Relaxed structures: HfO2

In HfO2, every Hf atom was replaced by Ti, Zr or Sn. Each began in the structure of HfO2, and the atoms and the lattice relaxed within its symmetry.

SnO2 (P42/nmc), unstable to distortion according to a learned potential, relaxed in LDA (VASP):
{"group": "P4_2/nmc", "origin": 2, "cell": {"a": 3.537, "c": 5.322}, "sites": [["O", "4d", 0.25, 0.25, 0.4356], ["Sn", "2b", 0.25, 0.75, 0.75]]}
